Relaxed structures: Ni4BSi

In Ni4BSi, every Si atom was replaced by Ge or Pb. Each began in the structure of Ni4BSi, and the atoms and the lattice relaxed within its symmetry.

Ni4BSi (P4/mmm), relaxed in LDA (VASP):
{"group": "P4/mmm", "cell": {"a": 3.473, "c": 5.163}, "sites": [["B", "1d", 0.5, 0.5, 0.5], ["Ni", "4i", 0, 0.5, 0.2735], ["Si", "1a", 0, 0, 0]]}

Ni4BSi (P4/mmm), relaxed in HSE06 (our DFT code):
{"group": "P4/mmm", "cell": {"a": 3.529, "c": 5.106}, "sites": [["B", "1d", 0.5, 0.5, 0.5], ["Ni", "4i", 0, 0.5, 0.2696], ["Si", "1a", 0, 0, 0]]}

Ni4BSi (P4/mmm), relaxed in optB88-vdW (SIESTA):
{"group": "P4/mmm", "cell": {"a": 3.532, "c": 5.335}, "sites": [["B", "1d", 0.5, 0.5, 0.5], ["Ni", "4i", 0, 0.5, 0.2751], ["Si", "1a", 0, 0, 0]]}

Ni4BGe (P4/mmm), unstable to distortion according to a learned potential, relaxed in PBEsol (our DFT code):
{"group": "P4/mmm", "cell": {"a": 3.47, "c": 5.544}, "sites": [["B", "1d", 0.5, 0.5, 0.5], ["Ge", "1a", 0, 0, 0], ["Ni", "4i", 0, 0.5, 0.287]]}

Ni4BGe (P4/mmm), unstable to distortion according to a learned potential, relaxed in LDA (VASP):
{"group": "P4/mmm", "cell": {"a": 3.439, "c": 5.497}, "sites": [["B", "1d", 0.5, 0.5, 0.5], ["Ge", "1a", 0, 0, 0], ["Ni", "4i", 0, 0.5, 0.287]]}

Ni4BGe (P4/mmm), unstable to distortion according to a learned potential, relaxed in HSE06 (our DFT code):
{"group": "P4/mmm", "cell": {"a": 3.51, "c": 5.422}, "sites": [["B", "1d", 0.5, 0.5, 0.5], ["Ge", "1a", 0, 0, 0], ["Ni", "4i", 0, 0.5, 0.2837]]}

Ni4BGe (P4/mmm), unstable to distortion according to a learned potential, relaxed in optB88-vdW (SIESTA):
{"group": "P4/mmm", "cell": {"a": 3.5, "c": 5.684}, "sites": [["B", "1d", 0.5, 0.5, 0.5], ["Ge", "1a", 0, 0, 0], ["Ni", "4i", 0, 0.5, 0.2886]]}

Ni4BPb (P4/mmm), unstable to distortion according to a learned potential, relaxed in PBEsol (our DFT code):
{"group": "P4/mmm", "cell": {"a": 3.414, "c": 6.526}, "sites": [["B", "1d", 0.5, 0.5, 0.5], ["Ni", "4i", 0, 0.5, 0.3189], ["Pb", "1a", 0, 0, 0]]}

Ni4BPb (P4/mmm), unstable to distortion according to a learned potential, relaxed in LDA (VASP):
{"group": "P4/mmm", "cell": {"a": 3.385, "c": 6.456}, "sites": [["B", "1d", 0.5, 0.5, 0.5], ["Ni", "4i", 0, 0.5, 0.3183], ["Pb", "1a", 0, 0, 0]]}

Ni4BPb (P4/mmm), unstable to distortion according to a learned potential, relaxed in HSE06 (our DFT code):
{"group": "P4/mmm", "cell": {"a": 3.421, "c": 6.537}, "sites": [["B", "1d", 0.5, 0.5, 0.5], ["Ni", "4i", 0, 0.5, 0.3194], ["Pb", "1a", 0, 0, 0]]}

Ni4BPb (P4/mmm), unstable to distortion according to a learned potential, relaxed in optB88-vdW (SIESTA):
{"group": "P4/mmm", "cell": {"a": 3.447, "c": 6.658}, "sites": [["B", "1d", 0.5, 0.5, 0.5], ["Ni", "4i", 0, 0.5, 0.3199], ["Pb", "1a", 0, 0, 0]]}

Ni4BGe (P4/mmm), held on the lattice of Ni4BSi, relaxed in r2SCAN (our DFT code):
{"group": "P4/mmm", "cell": {"a": 3.527, "c": 5.16}, "sites": [["B", "1d", 0.5, 0.5, 0.5], ["Ge", "1a", 0, 0, 0], ["Ni", "4i", 0, 0.5, 0.2783]]}

Ni4BGe (P4/mmm), held on the lattice of Ni4BSi, relaxed in PBEsol (our DFT code):
{"group": "P4/mmm", "cell": {"a": 3.508, "c": 5.184}, "sites": [["B", "1d", 0.5, 0.5, 0.5], ["Ge", "1a", 0, 0, 0], ["Ni", "4i", 0, 0.5, 0.2793]]}

Ni4BGe (P4/mmm), held on the lattice of Ni4BSi, relaxed in LDA (VASP):
{"group": "P4/mmm", "cell": {"a": 3.473, "c": 5.163}, "sites": [["B", "1d", 0.5, 0.5, 0.5], ["Ge", "1a", 0, 0, 0], ["Ni", "4i", 0, 0.5, 0.2801]]}

Ni4BGe (P4/mmm), held on the lattice of Ni4BSi, relaxed in HSE06 (our DFT code):
{"group": "P4/mmm", "cell": {"a": 3.529, "c": 5.105}, "sites": [["B", "1d", 0.5, 0.5, 0.5], ["Ge", "1a", 0, 0, 0], ["Ni", "4i", 0, 0.5, 0.2768]]}

Ni4BGe (P4/mmm), held on the lattice of Ni4BSi, relaxed in optB88-vdW (SIESTA):
{"group": "P4/mmm", "cell": {"a": 3.533, "c": 5.334}, "sites": [["B", "1d", 0.5, 0.5, 0.5], ["Ge", "1a", 0, 0, 0], ["Ni", "4i", 0, 0.5, 0.2822]]}
